Relaxed structures: AuTlI4

Hydrostatic pressure was applied to AuTlI4. The atoms and the lattice relaxed at each pressure.

AuTlI4 (C2/m), relaxed in r2SCAN (VASP):
{"group": "C2/m", "cell": {"a": 8.327, "b": 14.187, "c": 4.552, "beta": 110.87}, "sites": [["Au", "2b", 0, 0.5, 0], ["I", "8j", 0.2209, 0.3678, 0.3111], ["Tl", "2a", 0, 0, 0]]}

AuTlI4 (C2/m), relaxed in PBEsol (VASP):
{"group": "C2/m", "cell": {"a": 8.117, "b": 13.639, "c": 4.428, "beta": 110.0}, "sites": [["Au", "2b", 0, 0.5, 0], ["I", "8j", 0.2231, 0.3639, 0.3215], ["Tl", "2a", 0, 0, 0]]}

AuTlI4 (C2/m), relaxed in LDA (GPAW):
{"group": "C2/m", "cell": {"a": 7.882, "b": 13.491, "c": 4.279, "beta": 108.35}, "sites": [["Au", "2b", 0, 0.5, 0], ["I", "8j", 0.2251, 0.3622, 0.3285], ["Tl", "2a", 0, 0, 0]]}

AuTlI4 (C2/m), relaxed in HSE06 (VASP):
{"group": "C2/m", "cell": {"a": 8.825, "b": 14.686, "c": 4.696, "beta": 115.67}, "sites": [["Au", "2b", 0, 0.5, 0], ["I", "8j", 0.2278, 0.3731, 0.2763], ["Tl", "2a", 0, 0, 0]]}

AuTlI4 (C2/m), at 0.5 GPa, relaxed in r2SCAN (VASP):
{"group": "C2/m", "cell": {"a": 8.179, "b": 13.983, "c": 4.466, "beta": 109.73}, "sites": [["Au", "2b", 0, 0.5, 0], ["I", "8j", 0.2204, 0.3658, 0.3161], ["Tl", "2a", 0, 0, 0]]}

AuTlI4 (C2/m), at 0.5 GPa, relaxed in PBEsol (VASP):
{"group": "C2/m", "cell": {"a": 7.988, "b": 13.541, "c": 4.348, "beta": 108.96}, "sites": [["Au", "2b", 0, 0.5, 0], ["I", "8j", 0.2229, 0.3628, 0.3248], ["Tl", "2a", 0, 0, 0]]}

AuTlI4 (C2/m), at 0.5 GPa, relaxed in LDA (GPAW):
{"group": "C2/m", "cell": {"a": 7.784, "b": 13.437, "c": 4.222, "beta": 107.64}, "sites": [["Au", "2b", 0, 0.5, 0], ["I", "8j", 0.2252, 0.3615, 0.3303], ["Tl", "2a", 0, 0, 0]]}

AuTlI4 (C2/m), at 0.5 GPa, relaxed in HSE06 (VASP):
{"group": "C2/m", "cell": {"a": 8.377, "b": 14.053, "c": 4.553, "beta": 111.73}, "sites": [["Au", "2b", 0, 0.5, 0], ["I", "8j", 0.2218, 0.3674, 0.3041], ["Tl", "2a", 0, 0, 0]]}

AuTlI4 (C2/m), at 1 GPa, relaxed in r2SCAN (VASP):
{"group": "C2/m", "cell": {"a": 8.068, "b": 13.853, "c": 4.399, "beta": 108.94}, "sites": [["Au", "2b", 0, 0.5, 0], ["I", "8j", 0.2203, 0.3645, 0.3192], ["Tl", "2a", 0, 0, 0]]}

AuTlI4 (C2/m), at 1 GPa, relaxed in PBEsol (VASP):
{"group": "C2/m", "cell": {"a": 7.886, "b": 13.473, "c": 4.282, "beta": 108.18}, "sites": [["Au", "2b", 0, 0.5, 0], ["I", "8j", 0.223, 0.3619, 0.3269], ["Tl", "2a", 0, 0, 0]]}

AuTlI4 (C2/m), at 1 GPa, relaxed in LDA (GPAW):
{"group": "C2/m", "cell": {"a": 7.695, "b": 13.4, "c": 4.168, "beta": 107.0}, "sites": [["Au", "2b", 0, 0.5, 0], ["I", "8j", 0.2255, 0.3608, 0.3318], ["Tl", "2a", 0, 0, 0]]}

AuTlI4 (C2/m), at 1 GPa, relaxed in HSE06 (VASP):
{"group": "C2/m", "cell": {"a": 8.202, "b": 13.849, "c": 4.462, "beta": 110.33}, "sites": [["Au", "2b", 0, 0.5, 0], ["I", "8j", 0.2206, 0.3654, 0.3113], ["Tl", "2a", 0, 0, 0]]}

AuTlI4 (C2/m), at 2 GPa, relaxed in r2SCAN (VASP):
{"group": "C2/m", "cell": {"a": 7.901, "b": 13.688, "c": 4.292, "beta": 107.86}, "sites": [["Au", "2b", 0, 0.5, 0], ["I", "8j", 0.2208, 0.3627, 0.3231], ["Tl", "2a", 0, 0, 0]]}

AuTlI4 (C2/m), at 2 GPa, relaxed in PBEsol (VASP):
{"group": "C2/m", "cell": {"a": 7.727, "b": 13.384, "c": 4.177, "beta": 107.09}, "sites": [["Au", "2b", 0, 0.5, 0], ["I", "8j", 0.2234, 0.3606, 0.3295], ["Tl", "2a", 0, 0, 0]]}

AuTlI4 (C2/m), at 2 GPa, relaxed in LDA (GPAW):
{"group": "C2/m", "cell": {"a": 7.566, "b": 13.345, "c": 4.082, "beta": 106.17}, "sites": [["Au", "2b", 0, 0.5, 0], ["I", "8j", 0.2262, 0.3598, 0.3335], ["Tl", "2a", 0, 0, 0]]}

AuTlI4 (C2/m), at 2 GPa, relaxed in HSE06 (VASP):
{"group": "C2/m", "cell": {"a": 7.982, "b": 13.636, "c": 4.332, "beta": 108.75}, "sites": [["Au", "2b", 0, 0.5, 0], ["I", "8j", 0.2202, 0.3632, 0.3184], ["Tl", "2a", 0, 0, 0]]}
